Relaxed structures from a DFT study of Zn on Ce's site in CeO2 (Fm-3m)

They can include metastable forms and reference structures, such as a clean host or a free molecule. Learned potentials proposed many of the starting structures, and made any amorphous part.

A periodic cell (Ce19O40Zn, charge -2), relaxed in r2SCAN:
60
Lattice="-2.7188 5.4377 8.1565 8.1565 5.4377 2.7188 -8.1565 5.4377 -2.7188" pbc="T T T"
O -6.722 6.873 -1.277
Ce -2.726 2.722 -0.006
Ce -5.48 5.438 -0.036
Ce -0.009 5.438 -0.002
Ce -2.726 8.154 -0.006
O -1.379 4.077 1.341
O -1.379 6.8 1.341
O -4.094 4.071 1.354
O 1.335 4.098 1.356
O 4.056 4.078 1.372
O -6.814 6.789 1.395
O -4.094 6.806 1.355
O 1.335 6.777 1.356
O 4.056 6.799 1.372
O 1.436 9.439 1.443
O -4.091 9.52 1.365
O -1.375 9.518 1.36
Ce 0.007 2.688 2.689
Ce -2.73 5.439 2.706
Ce 2.697 5.438 2.722
Zn 7.509 5.439 2.717
Ce -5.448 8.159 2.723
Ce 0.007 8.188 2.689
Ce -2.715 10.876 2.728
O -1.383 4.087 4.037
O -1.383 6.79 4.037
O -9.434 9.442 3.99
O 1.351 4.069 4.076
O -4.095 6.791 4.077
O 1.351 6.807 4.075
O 4.065 6.795 4.083
O 6.781 6.795 4.078
O -6.763 9.525 4.082
O -4.063 9.511 4.076
O -1.358 9.517 4.086
O 1.342 9.525 4.114
O -4.063 12.241 4.075
O -1.358 12.235 4.086
Ce 2.708 8.155 5.442
Ce -5.423 10.876 5.434
Ce -0.036 5.439 5.463
Ce -2.699 8.118 5.466
Ce -0.01 10.875 5.452
Ce -2.7 13.634 5.465
O -1.28 6.871 6.71
O -4.099 6.794 6.798
O 1.393 6.789 6.801
O -6.767 9.526 6.786
O -4.073 9.51 6.793
O -1.373 9.532 6.809
O 1.35 9.513 6.812
O 4.062 9.523 6.796
O -6.768 12.226 6.786
O -4.073 12.242 6.794
O -1.373 12.219 6.808
O 1.35 12.239 6.811
Ce -0.041 8.11 8.159
Ce 2.705 10.875 8.16
Ce -0.041 13.64 8.159
O 4.058 9.519 9.516

A periodic cell (Ce19O40Zn), relaxed in r2SCAN:
60
Lattice="-2.7188 5.4377 8.1565 8.1565 5.4377 2.7188 -8.1565 5.4377 -2.7188" pbc="T T T"
O -4.025 4.069 -1.339
O -4.222 6.811 -1.333
Ce -2.654 2.675 0.008
Ce -5.372 5.328 0.042
Ce 0.007 5.452 0.027
Ce -2.715 8.186 0.033
Zn -0.011 10.306 0.057
O -6.796 6.78 1.096
O 1.387 3.956 1.394
O -4.056 4.058 1.38
O -1.347 4.145 1.373
O -4.069 6.771 1.373
O -1.355 6.83 1.417
O 1.348 6.756 1.393
O 4.039 6.79 1.352
O -4.088 9.503 1.369
O -1.354 9.521 1.39
O 1.401 9.501 1.441
Ce 2.721 5.437 2.734
Ce -5.428 8.165 2.699
Ce -2.674 10.905 2.713
Ce -0.103 2.769 2.751
Ce -2.709 5.477 2.753
Ce 0.004 8.169 2.763
O -4.066 6.829 4.041
O -1.36 4.105 4.087
O 1.331 4.073 4.123
O 1.371 6.781 4.104
O 4.074 6.773 4.074
O -9.466 9.491 4.092
O -6.766 9.536 4.106
O -4.081 9.535 4.084
O 1.386 9.501 4.144
O -1.349 9.554 4.097
O -4.064 12.254 4.1
O -1.341 6.826 4.193
O 6.749 6.912 4.228
O -1.347 12.274 4.173
Ce 0 10.896 5.434
Ce 0.024 5.4 5.483
Ce 2.751 8.148 5.464
Ce -2.781 8.209 5.451
Ce -5.437 10.898 5.455
Ce -2.728 13.631 5.494
O -4.17 6.943 6.696
O 1.357 12.269 6.713
O 1.376 6.825 6.818
O -1.325 9.55 6.808
O 4.095 9.544 6.826
O -4.045 9.595 6.812
O 1.391 9.556 6.822
O -4.132 12.273 6.835
O -1.362 6.833 6.863
O -1.378 12.237 6.853
Ce 0.086 8.259 8.131
Ce 2.779 10.924 8.197
Ce 0.001 13.606 8.172
O -1.671 6.579 8.275
O 1.401 9.542 9.528
O 4.106 9.547 9.552

A periodic cell (Ce19O40Zn, charge +2), relaxed in r2SCAN:
60
Lattice="-2.7188 5.4377 8.1565 8.1565 5.4377 2.7188 -8.1565 5.4377 -2.7188" pbc="T T T"
O -4.046 4.08 -1.344
O -4.24 6.825 -1.341
Ce -2.647 2.7 -0.009
Ce 0.01 5.457 0.018
Ce -2.725 8.161 0.036
Ce -5.354 5.354 0.058
Zn -0.029 10.088 0.068
O 0.912 1.047 0.308
O -6.791 6.786 1.116
O 1.405 3.983 1.384
O -4.057 4.062 1.39
O -1.342 4.124 1.368
O -4.06 6.767 1.367
O 1.363 6.795 1.381
O -4.078 9.505 1.363
O -1.361 9.485 1.381
O 1.363 9.565 1.384
O -1.345 6.802 1.454
Ce 2.744 5.462 2.732
Ce -5.428 8.167 2.687
Ce -2.69 10.903 2.704
Ce -0.074 2.782 2.753
Ce -2.709 5.457 2.756
Ce -0.003 8.142 2.78
O -4.063 6.838 4.03
O -1.353 4.095 4.09
O 1.351 4.083 4.11
O 1.397 6.776 4.089
O 4.134 6.785 4.08
O 6.869 6.875 4.137
O -9.494 9.529 4.099
O -6.785 9.543 4.092
O 1.38 9.489 4.105
O -4.093 9.557 4.071
O -1.361 9.552 4.063
O -4.107 12.26 4.098
O -1.378 12.268 4.112
O -1.33 6.825 4.283
Ce 0.043 5.388 5.443
Ce -2.805 8.249 5.405
Ce -5.46 10.905 5.445
Ce 0.001 10.895 5.412
Ce 2.746 8.159 5.452
Ce -2.74 13.617 5.464
O -4.13 6.963 6.682
O 1.356 12.28 6.708
O 1.286 6.844 6.795
O -1.319 9.5 6.78
O 4.103 9.54 6.83
O -4.055 9.609 6.801
O 1.41 9.588 6.804
O -1.373 12.229 6.818
O -4.137 12.271 6.839
O -1.444 6.805 7.203
Ce 0.024 13.593 8.149
Ce 0.145 8.338 8.159
Ce 2.791 10.949 8.18
O 1.437 9.571 9.532
O 1.347 12.25 9.494
O 4.127 9.553 9.564

A periodic cell (Ce19O40Zn, charge +4), relaxed in r2SCAN:
60
Lattice="-2.7188 5.4377 8.1565 8.1565 5.4377 2.7188 -8.1565 5.4377 -2.7188" pbc="T T T"
O -4.07 4.094 -1.356
O -4.293 6.835 -1.344
Ce -2.7 2.769 -0.083
Ce 0.012 5.461 0.015
Ce -2.748 8.123 0.034
Zn 0.02 9.855 0.027
Ce -5.358 5.368 0.075
O 0.416 1.014 0.638
O -0.881 1.422 1.07
O -6.785 6.812 1.145
O 1.334 9.526 1.345
O 1.43 3.991 1.393
O -4.064 4.074 1.365
O -1.341 4.076 1.402
O -4.055 6.763 1.357
O 1.361 6.77 1.357
O -4.055 9.496 1.369
O -1.322 9.484 1.355
O -1.342 6.791 1.46
Ce 2.789 5.468 2.721
Ce -5.411 8.16 2.704
Ce -2.724 10.826 2.742
Ce 0.002 2.878 2.826
Ce -2.695 5.443 2.756
Ce 0.021 8.103 2.798
O -4.029 6.824 4.013
O -1.369 9.532 4.048
O -1.388 12.273 3.963
O -1.313 4.103 4.132
O 1.382 4.12 4.118
O 1.47 6.79 4.085
O 4.311 6.792 4.079
O -6.794 9.533 4.088
O -4.088 9.537 4.085
O 1.38 9.499 4.075
O -9.524 9.556 4.127
O -4.126 12.222 4.085
O -1.292 6.824 4.34
Ce -2.794 8.237 5.436
Ce 2.773 8.172 5.437
Ce -5.479 10.913 5.442
Ce 0.001 10.891 5.383
Ce -2.728 13.566 5.409
Ce 0.075 5.412 5.454
O -4.22 6.975 6.618
O -1.378 12.247 6.749
O 1.371 12.265 6.716
O 1.241 6.849 6.793
O -1.285 9.534 6.756
O 4.124 9.508 6.829
O -4.056 9.62 6.812
O 1.43 9.584 6.77
O -4.16 12.289 6.823
O -1.837 7.084 7.639
Ce 0.166 8.377 8.134
Ce 2.794 10.953 8.148
Ce 0.037 13.551 8.137
O 1.468 9.566 9.513
O 1.319 12.262 9.496
O 4.158 9.566 9.585

A periodic cell (Ce19O40Zn, charge -1, atomic moments summing to 0.9 μB), relaxed in r2SCAN:
60
Lattice="-2.7188 5.4377 8.1565 8.1565 5.4377 2.7188 -8.1565 5.4377 -2.7188" pbc="T T T"
O -6.718 6.891 -1.261
Ce -2.763 2.758 -0.004
Ce -5.494 5.438 -0.03
Ce -2.763 8.12 -0.004
O -1.387 4.066 1.344
O -1.387 6.81 1.344
O -1.362 9.548 1.325
O -4.099 4.076 1.365
O 1.33 4.105 1.352
O 4.061 4.074 1.367
O -6.82 6.791 1.402
O -4.099 6.802 1.366
O 1.33 6.772 1.352
O 4.061 6.803 1.367
O -4.083 9.517 1.369
O 1.438 9.423 1.458
Ce 0.036 2.7 2.701
Ce -2.731 5.438 2.722
Ce 2.698 5.439 2.72
Zn 7.303 5.439 2.717
Ce -5.453 8.161 2.73
Ce 0.036 8.177 2.7
Ce -2.749 10.876 2.758
O -1.379 4.088 4.03
O -1.379 6.79 4.03
O 6.794 6.767 4.043
O -9.427 9.427 3.975
O 1.356 4.071 4.073
O -4.106 6.798 4.102
O 1.356 6.805 4.073
O 4.074 6.798 4.089
O -6.763 9.525 4.084
O -4.063 9.515 4.078
O -1.367 9.514 4.062
O 1.336 9.523 4.121
O -4.063 12.238 4.078
O -1.366 12.24 4.063
Ce -2.673 8.126 5.448
Ce 2.704 8.153 5.449
Ce -5.43 10.876 5.431
Ce -0.014 10.876 5.442
Ce -2.672 13.627 5.449
Ce -0.041 5.438 5.462
O -1.271 6.888 6.694
O -4.084 6.765 6.829
O 1.393 6.79 6.803
O -6.772 9.532 6.793
O -4.084 9.495 6.793
O -1.384 9.537 6.797
O 1.339 9.516 6.81
O 4.05 9.518 6.821
O -6.773 12.22 6.793
O -1.384 12.216 6.797
O 1.338 12.236 6.81
O -4.083 12.257 6.794
Ce -2.732 10.876 8.148
Ce 2.669 10.876 8.131
Ce -0.048 8.108 8.157
Ce -0.047 13.643 8.157
O 4.072 9.55 9.548

A periodic cell (Ce19O40Zn, charge +1, atomic moments summing to 0.9 μB), relaxed in r2SCAN:
60
Lattice="-2.7188 5.4377 8.1565 8.1565 5.4377 2.7188 -8.1565 5.4377 -2.7188" pbc="T T T"
O -4.248 6.823 -1.346
Ce -2.647 2.689 -0.006
Ce 0.008 5.457 0.017
Ce -2.723 8.172 0.038
Ce -5.364 5.336 0.052
Zn -0.048 10.152 0.06
O -6.796 6.781 1.102
O 1.393 3.966 1.381
O -4.055 4.053 1.382
O -1.344 4.133 1.357
O 4.134 4.131 1.379
O -4.061 6.77 1.371
O -1.347 6.811 1.447
O 1.362 6.774 1.383
O -4.089 9.507 1.364
O -1.382 9.478 1.408
O 1.398 9.53 1.425
Ce -2.712 5.465 2.749
Ce 2.736 5.455 2.733
Ce -5.43 8.172 2.685
Ce -2.676 10.907 2.702
Ce -0.095 2.773 2.755
Ce 0.008 8.158 2.771
O -4.065 6.845 4.034
O -1.359 4.108 4.078
O 1.338 4.079 4.113
O 1.391 6.776 4.086
O 4.106 6.782 4.071
O -9.468 9.505 4.082
O -4.083 9.547 4.077
O 1.38 9.491 4.136
O -6.771 9.55 4.092
O -1.354 9.558 4.079
O -4.096 12.263 4.1
O -1.362 12.273 4.145
O 6.809 6.891 4.183
O -1.338 6.828 4.272
Ce 0.04 5.381 5.443
Ce -2.795 8.249 5.412
Ce -5.45 10.908 5.445
Ce -0.001 10.903 5.422
Ce 2.75 8.153 5.458
Ce -2.732 13.621 5.48
O -4.126 6.948 6.687
O 1.359 12.286 6.698
O 1.317 6.845 6.799
O -6.748 9.521 6.804
O -1.311 9.515 6.788
O -4.044 9.602 6.795
O 1.413 9.584 6.823
O 4.108 9.552 6.823
O -1.379 12.229 6.836
O -4.145 12.267 6.843
O -1.404 6.804 7.123
Ce 0.141 8.329 8.157
Ce 2.794 10.938 8.197
Ce 0.013 13.603 8.157
O -1.775 6.502 8.374
O 4.1 9.526 9.54
O 1.346 12.252 9.502

A periodic cell (Ce19O40Zn, charge +3, atomic moments summing to 0.9 μB), relaxed in r2SCAN:
60
Lattice="-2.7188 5.4377 8.1565 8.1565 5.4377 2.7188 -8.1565 5.4377 -2.7188" pbc="T T T"
O -4.279 6.823 -1.348
Ce -2.689 2.751 -0.084
Ce 0.017 5.456 0.015
Ce -2.735 8.121 0.028
Zn 0.02 9.913 0.024
Ce -5.368 5.346 0.058
O 0.363 0.997 0.656
O -0.965 1.433 1.133
O -6.778 6.8 1.148
O -4.055 6.751 1.347
O 4.027 6.816 1.346
O 1.429 4.003 1.396
O -4.067 4.062 1.356
O -1.342 4.091 1.392
O 1.359 6.757 1.356
O -4.052 9.486 1.372
O -1.32 9.485 1.351
O 1.369 9.487 1.369
O -1.34 6.793 1.458
Ce -2.692 5.439 2.746
Ce 2.787 5.459 2.72
Ce -5.406 8.145 2.702
Ce -2.712 10.818 2.74
Ce 0.001 2.844 2.791
Ce 0.029 8.112 2.787
O -4.023 6.808 4.005
O -1.363 9.524 4.049
O -1.385 12.262 3.977
O -1.307 4.087 4.113
O 1.386 4.1 4.11
O 1.472 6.781 4.078
O 4.297 6.783 4.085
O -6.783 9.528 4.081
O -4.079 9.523 4.09
O 1.377 9.493 4.094
O -9.517 9.583 4.118
O -4.123 12.217 4.09
O -1.289 6.811 4.337
Ce 0.086 5.393 5.439
Ce 2.773 8.162 5.439
Ce -5.469 10.901 5.44
Ce 0.006 10.891 5.389
Ce -2.724 13.574 5.417
Ce -2.789 8.212 5.457
O -4.249 6.979 6.601
O -1.274 9.551 6.748
O 1.373 12.263 6.722
O 1.246 6.839 6.787
O -6.766 9.523 6.791
O 4.132 9.501 6.816
O -4.043 9.609 6.812
O 1.438 9.575 6.778
O -4.15 12.265 6.825
O -1.373 12.259 6.759
O -1.86 7.179 7.691
Ce 0.152 8.353 8.139
Ce 2.785 10.943 8.145
Ce 0.029 13.564 8.142
O 1.459 9.561 9.52
O 4.15 9.527 9.561

A periodic cell (Ce19O40Zn, charge +4), relaxed in r2SCAN:
60
Lattice="-2.7188 5.4377 8.1565 8.1565 5.4377 2.7188 -8.1565 5.4377 -2.7188" pbc="T T T"
O -4.135 4.121 -1.319
O -6.984 6.763 -1.289
O -4.191 6.812 -1.3
O -1.165 1.22 0.037
Ce -2.881 2.905 0.03
Ce -5.495 5.478 0.056
Ce -2.788 8.078 0.093
Zn 0.129 10.76 0.693
O 1.384 6.776 1.322
O -1.37 3.971 1.405
O -4.126 4.129 1.431
O 1.453 4.084 1.383
O -1.365 6.749 1.353
O -4.074 6.806 1.444
O -6.798 6.86 1.41
O -4.122 9.485 1.367
O 1.375 9.472 1.357
O -1.4 9.562 1.38
Ce 2.783 5.454 2.715
Ce -0.005 8.15 2.705
Ce -2.812 10.75 2.744
Ce 0.095 2.844 2.797
Ce -2.718 5.439 2.788
Ce -5.48 8.166 2.773
O -1.38 12.226 3.79
O -1.355 6.808 4.033
O -9.737 9.541 3.979
O -1.341 4.09 4.122
O 1.385 4.159 4.095
O 1.416 6.848 4.058
O 4.199 6.824 4.082
O -6.948 9.506 4.112
O -4.141 9.482 4.096
O -1.397 9.493 4.107
O 1.317 9.55 4.062
O -4.096 12.149 4.063
O -4.103 6.765 4.195
Ce -2.714 13.441 5.271
Ce 0.046 5.554 5.409
Ce 2.704 8.153 5.448
Ce -0.031 10.863 5.394
Ce -2.66 8.167 5.453
Ce -5.49 10.889 5.461
O -1.228 6.905 6.688
O -1.388 12.265 6.687
O -3.962 6.525 6.838
O 1.413 6.803 6.822
O -4.136 9.505 6.817
O 1.296 9.505 6.758
O -1.412 9.569 6.821
O 1.316 12.208 6.802
O -4.142 12.364 6.778
O 4.04 9.449 6.923
O -2.839 15.359 7.059
Ce 2.592 10.862 8.038
Ce -0.048 8.121 8.129
Ce -2.726 10.877 8.147
Ce 0.002 13.555 8.184
O 1.586 9.528 9.52
O 1.397 12.291 9.497

A periodic cell (Ce19O40Zn, charge +4, atomic moments summing to 1.7 μB), relaxed in r2SCAN:
60
Lattice="-2.7188 5.4377 8.1565 8.1565 5.4377 2.7188 -8.1565 5.4377 -2.7188" pbc="T T T"
O -4.108 4.145 -1.342
O -6.964 6.798 -1.303
O -4.176 6.818 -1.294
Ce -2.864 2.926 -0.003
Ce -5.489 5.483 0.044
Ce -2.78 8.072 0.102
O -1.279 1.121 0.207
Zn 0.174 10.719 0.723
O -1.373 6.731 1.347
O 1.366 6.755 1.314
O -1.361 3.97 1.392
O -4.125 4.135 1.414
O 1.464 4.085 1.365
O -6.797 6.862 1.404
O 1.435 9.417 1.387
O -4.125 9.487 1.363
O -1.392 9.521 1.373
O -4.078 6.802 1.464
Ce 2.781 5.453 2.702
Ce 0.008 8.136 2.688
Ce -2.816 10.745 2.724
Ce 0.106 2.846 2.778
Ce -2.711 5.432 2.786
Ce -5.483 8.173 2.768
O -1.378 12.217 3.765
O -1.343 6.811 4.023
O -9.775 9.505 4.017
O -4.105 12.149 4.038
O -1.332 4.093 4.128
O 1.384 4.161 4.09
O 1.421 6.848 4.057
O 4.207 6.818 4.059
O -6.962 9.517 4.098
O -4.14 9.482 4.09
O -1.399 9.497 4.096
O 1.32 9.553 4.067
O -4.087 6.769 4.243
Ce -2.707 13.422 5.233
Ce 0.045 5.561 5.401
Ce -2.643 8.191 5.434
Ce 2.707 8.165 5.437
Ce -0.02 10.868 5.385
Ce -5.491 10.908 5.452
O -1.275 6.896 6.686
O -1.377 12.259 6.674
O 1.388 6.815 6.809
O 1.308 9.519 6.763
O -4.11 9.557 6.801
O -1.39 9.559 6.809
O 1.329 12.214 6.797
O -4.132 12.386 6.762
O 4.043 9.459 6.909
O -4.091 6.701 7.036
O -2.883 15.26 7.041
Ce 2.59 10.865 8.026
Ce -0.05 8.118 8.136
Ce -2.724 10.884 8.139
Ce 0.011 13.548 8.208
O 1.616 9.54 9.521
O 1.375 12.284 9.483

A periodic cell (Ce19O40Zn, charge -2), relaxed in r2SCAN:
60
Lattice="-2.7188 5.4377 8.1565 8.1565 5.4377 2.7188 -8.1565 5.4377 -2.7188" pbc="T T T"
O -4.123 4.059 -1.361
O -6.714 6.944 -1.24
Ce -2.725 2.698 0.004
Ce -5.489 5.469 -0.044
Ce -0.026 5.451 -0.004
Ce -2.712 8.209 0.005
O 1.265 9.624 1.229
O -1.378 4.098 1.326
O 1.338 4.151 1.344
O -4.105 6.831 1.325
O -1.386 6.784 1.345
O -4.152 9.547 1.343
O -4.104 4.094 1.373
O -6.828 6.776 1.408
O 4.002 6.77 1.375
O 1.317 6.868 1.365
O -1.504 9.433 1.47
Ce -0.04 2.696 2.685
Ce -2.753 5.446 2.698
Ce 2.673 5.452 2.717
Ce -5.461 8.162 2.711
Ce -0.053 8.211 2.684
Ce -2.718 10.884 2.695
O -9.417 9.377 3.941
O -1.418 4.101 4.016
O -4.096 6.772 4.03
O 1.343 9.512 4.022
O 1.307 4.069 4.076
O -1.39 6.818 4.088
O 1.318 6.8 4.072
O 4.014 6.811 4.072
O 6.697 6.867 4.143
O -6.776 9.545 4.08
O -4.084 9.493 4.074
O -1.362 9.541 4.122
O -4.115 12.231 4.062
O -1.378 12.244 4.111
Zn -10.623 10.602 5.16
Ce -0.037 5.437 5.422
Ce 2.681 8.166 5.428
Ce -5.451 10.881 5.428
Ce -0.019 10.867 5.449
Ce -2.74 13.603 5.428
Ce -2.76 8.127 5.465
O -4.236 6.946 6.68
O 1.305 6.813 6.775
O -1.384 9.435 6.81
O 1.331 9.529 6.774
O 4.036 9.503 6.822
O -4.095 9.592 6.791
O -6.783 12.211 6.763
O -1.381 12.162 6.813
O -4.093 12.304 6.783
O 1.345 12.262 6.824
O -1.461 6.658 6.865
Ce -0.046 8.123 8.17
Ce 2.722 10.895 8.189
Ce -0.027 13.602 8.154
O 1.376 9.498 9.507
O 4.176 9.624 9.587

A periodic cell (Ce19O40Zn, charge -2), relaxed in r2SCAN:
60
Lattice="-2.7188 5.4377 8.1565 8.1565 5.4377 2.7188 -8.1565 5.4377 -2.7188" pbc="T T T"
O -6.666 6.9 -1.275
Ce -5.452 5.431 -0.055
Ce -2.677 2.683 -0.022
Ce -2.688 8.14 -0.01
O -1.336 4.021 1.331
O -1.337 6.747 1.328
O -4.058 6.798 1.333
O 1.362 9.523 1.341
O -4.051 4.063 1.355
O 1.38 4.112 1.354
O -6.781 6.769 1.39
O 1.373 6.804 1.354
O 4.082 6.771 1.372
O -1.409 9.433 1.418
O -4.083 9.515 1.35
Ce 0.041 2.671 2.678
Ce -2.695 5.419 2.695
Ce 2.734 5.428 2.714
Ce -5.41 8.138 2.719
Ce 0.038 8.176 2.684
Ce -2.678 10.858 2.722
Zn 7.703 5.331 2.81
O -1.353 4.081 4.018
O 6.868 6.71 4.032
O -1.338 6.789 4.028
O -9.373 9.412 3.953
O 1.375 4.047 4.071
O -4.049 6.765 4.053
O 1.398 6.79 4.072
O 4.121 6.785 4.081
O -6.721 9.524 4.078
O -4.02 9.491 4.066
O -1.309 9.515 4.105
O 1.392 9.502 4.073
O -4.031 12.22 4.068
O -1.325 12.23 4.07
Ce 0.001 5.429 5.446
Ce 2.755 8.149 5.434
Ce -5.387 10.865 5.426
Ce 0.034 10.865 5.449
Ce -2.671 8.102 5.464
Ce -2.662 13.623 5.454
O -1.257 6.839 6.715
O -4.092 6.831 6.752
O 1.426 6.789 6.791
O -6.771 9.496 6.785
O -4.049 9.526 6.789
O -1.338 9.511 6.809
O 1.387 9.509 6.792
O 4.097 9.501 6.819
O -6.727 12.202 6.769
O -1.341 12.198 6.8
O 1.385 12.241 6.814
O -4.037 12.255 6.781
Ce -0.003 8.107 8.144
Ce -2.691 10.86 8.146
Ce -0.013 13.632 8.149
Ce 2.76 10.883 8.172
O 1.398 9.491 9.511
O 4.152 9.555 9.572

A periodic cell (Ce19O40Zn, charge +2), relaxed in r2SCAN:
60
Lattice="-2.7188 5.4377 8.1565 8.1565 5.4377 2.7188 -8.1565 5.4377 -2.7188" pbc="T T T"
O -4.119 4.126 -1.35
O -6.926 6.78 -1.298
O -4.161 6.816 -1.304
Ce -2.84 2.861 -0.026
Ce -5.495 5.469 0.03
O -1.285 1.173 0.133
Ce -2.764 8.086 0.105
Zn 0.131 10.734 0.537
O 1.323 6.771 1.332
O -1.357 3.971 1.376
O -4.118 4.116 1.415
O 1.467 4.088 1.374
O -1.384 6.738 1.357
O -6.803 6.846 1.413
O -4.08 6.806 1.433
O 4.017 6.833 1.358
O -4.133 9.492 1.376
O -1.404 9.534 1.398
O 1.382 9.454 1.391
Ce 0.102 2.814 2.747
Ce 2.758 5.466 2.728
Ce -0.007 8.156 2.71
Ce -2.804 10.757 2.74
Ce -2.726 5.425 2.771
Ce -5.483 8.165 2.777
O -1.359 12.216 3.779
O -1.369 6.804 4.042
O -9.559 9.496 4.024
O -1.354 4.089 4.072
O 1.364 4.135 4.082
O 1.4 6.837 4.073
O 4.177 6.816 4.098
O -6.897 9.519 4.092
O -4.12 9.487 4.094
O -1.392 9.499 4.125
O 1.324 9.543 4.086
O -4.081 12.169 4.069
O -4.106 6.774 4.183
Ce -2.672 13.486 5.296
Ce 0.001 5.52 5.422
Ce -0.015 10.855 5.412
Ce -2.671 8.161 5.483
Ce 2.714 8.159 5.452
Ce -5.477 10.907 5.451
O -1.26 6.889 6.716
O -1.389 12.215 6.691
O 1.398 6.813 6.818
O -1.393 9.54 6.833
O 1.317 9.525 6.788
O -4.111 9.599 6.808
O 1.326 12.221 6.823
O -4.135 12.397 6.779
O -4.137 6.793 6.856
O 4.037 9.467 6.916
O -2.822 15.162 6.965
Ce -0.038 8.12 8.145
Ce -2.732 10.882 8.142
Ce 2.623 10.904 8.088
Ce -0.038 13.578 8.191
O 1.622 9.539 9.541

A periodic cell (Ce19O40Zn, charge +3, atomic moments summing to 0.9 μB), relaxed in r2SCAN:
60
Lattice="-2.7188 5.4377 8.1565 8.1565 5.4377 2.7188 -8.1565 5.4377 -2.7188" pbc="T T T"
O -4.109 4.12 -1.345
O -6.901 6.808 -1.267
O -4.147 6.804 -1.305
Ce -2.833 2.865 -0.017
Ce -5.486 5.469 0.035
O -1.262 1.205 0.128
Ce -2.777 8.079 0.108
Zn 0.137 10.795 0.67
O 1.339 6.776 1.323
O -1.352 3.978 1.399
O -4.115 4.113 1.417
O 1.466 4.1 1.372
O -1.383 6.733 1.352
O -6.803 6.848 1.428
O -4.086 6.794 1.438
O 4.041 6.832 1.351
O 1.399 9.45 1.366
O -4.132 9.478 1.372
O -1.402 9.516 1.384
Ce 2.769 5.458 2.718
Ce -0.011 8.152 2.695
Ce -2.815 10.733 2.722
Ce 0.115 2.83 2.761
Ce -2.715 5.424 2.774
Ce -5.481 8.159 2.776
O -1.373 12.211 3.752
O -1.358 6.798 4.038
O -9.771 9.507 4.012
O -1.327 4.079 4.123
O 1.38 4.151 4.092
O 1.405 6.845 4.059
O 4.176 6.811 4.086
O -6.97 9.521 4.098
O -4.151 9.471 4.099
O -1.403 9.492 4.111
O 1.322 9.546 4.065
O -4.089 12.141 4.052
O -4.093 6.761 4.188
Ce -2.699 13.422 5.239
Ce 0.041 5.565 5.406
Ce 2.71 8.16 5.441
Ce -0.016 10.855 5.404
Ce -2.663 8.156 5.479
Ce -5.481 10.895 5.456
O -1.235 6.889 6.707
O -1.372 12.251 6.679
O 1.41 6.814 6.814
O 1.315 9.524 6.769
O -4.103 9.582 6.81
O -1.388 9.55 6.824
O 1.332 12.222 6.825
O -4.123 12.398 6.774
O -4.095 6.729 6.862
O 4.05 9.453 6.918
O -2.884 15.29 7.007
Ce -0.034 8.121 8.147
Ce -2.726 10.879 8.148
Ce 2.615 10.894 8.075
Ce -0.005 13.559 8.217
O 1.611 9.53 9.528

A periodic cell (Ce38O78Zn, charge -2), relaxed in r2SCAN:
117
Lattice="-8.1565 5.4377 8.1565 -8.1565 -8.1565 5.4377 8.1565 5.4377 8.1565" pbc="T T T"
O -1.363 -1.359 1.358
Ce -2.704 0 2.717
O -4.076 -4.079 4.072
O -4.079 -1.364 4.083
O -1.363 -1.359 4.078
O 1.351 1.348 4.115
O -4.074 1.36 4.077
O -1.361 1.354 4.082
Ce -5.465 -5.479 5.441
Ce -2.72 -2.727 5.433
Ce -5.435 0.01 5.444
Ce 0.002 -0.002 5.44
Ce -2.717 2.723 5.439
Ce 2.722 2.712 5.436
O -6.712 4.003 6.717
O -6.807 -4.052 6.794
O -4.077 -4.08 6.805
O -6.793 -1.36 6.799
O -4.076 -1.36 6.798
O -1.363 -1.36 6.799
O -6.807 1.333 6.801
O -4.077 1.361 6.792
O -1.357 1.36 6.805
O 1.361 1.358 6.819
O -4.036 4.087 6.804
O -1.333 4.072 6.798
O 1.371 4.075 6.799
O 4.08 4.077 6.801
O -6.712 -6.723 6.879
Ce -8.137 -5.475 8.125
Ce -5.435 -2.729 8.152
Ce -8.155 -0.002 8.155
Ce -2.72 0.007 8.163
Ce 0.009 2.712 8.17
Ce -5.465 2.759 8.155
Ce -2.703 5.437 8.157
Ce 2.728 5.437 8.158
Zn 7.58 5.438 8.157
O -9.515 -4.079 9.519
O -6.785 -4.092 9.516
O -4.074 -4.079 9.519
O -9.515 -1.366 9.518
O -6.794 -1.38 9.515
O -4.079 -1.355 9.514
O -1.364 -1.36 9.518
O -6.807 1.323 9.506
O -9.516 1.358 9.511
O -4.076 1.36 9.523
O -1.359 1.361 9.518
O 1.372 1.358 9.53
O -4.036 4.084 9.508
O -1.333 4.078 9.522
O 1.37 4.079 9.521
O 4.082 4.08 9.518
O -6.712 3.997 9.59
Ce -8.137 2.751 10.839
Ce -5.466 5.435 10.835
Ce -8.147 -2.731 10.869
Ce -2.704 -2.719 10.879
Ce -10.874 0 10.88
Ce -5.434 0.003 10.869
Ce 0.02 -0.033 10.913
Ce -2.717 2.719 10.872
Ce 2.722 2.716 10.883
Ce 0.009 5.45 10.883
O -12.193 -1.366 12.245
O -9.489 -1.359 12.229
O -6.787 -1.361 12.233
O -4.075 -1.362 12.235
O -1.362 -1.36 12.239
O -9.515 1.357 12.236
O -6.784 1.361 12.222
O -4.075 1.357 12.235
O -1.359 1.361 12.241
O 1.35 1.396 12.248
O -4.076 4.072 12.233
O -1.358 4.085 12.236
O 1.362 4.098 12.237
O -4.077 6.804 12.236
O -1.358 6.798 12.233
O 1.371 6.81 12.238
O -6.809 4.081 12.262
Ce -8.147 0.007 13.583
Ce -2.704 -0.002 13.595
Ce -5.435 2.724 13.585
Ce 0.001 2.72 13.597
Ce -2.72 5.443 13.587
Ce 0.02 8.193 13.627
O -12.192 -1.368 14.948
O -9.514 1.358 14.947
O -6.795 1.361 14.935
O -4.078 6.793 14.95
O -9.49 -1.354 14.955
O -6.785 -1.356 14.953
O -4.075 -1.359 14.953
O -1.361 -1.362 14.953
O -4.078 1.363 14.958
O -1.364 1.359 14.955
O -6.792 4.078 14.954
O -4.077 4.078 14.954
O -1.362 4.078 14.954
O -1.364 6.798 14.955
O -1.361 9.519 14.955
Ce -10.873 -0.004 16.314
Ce -5.434 0.007 16.317
Ce -8.155 2.721 16.312
Ce -2.72 2.713 16.321
Ce -5.435 5.432 16.324
Ce -2.704 8.159 16.314
O -6.805 1.371 17.636
O -6.809 4.074 17.647
O -9.517 1.365 17.672
O -4.077 1.352 17.674
O -4.076 4.085 17.674
O -4.075 6.799 17.674
Ce -5.465 2.721 19.073
O -6.711 4.16 20.316
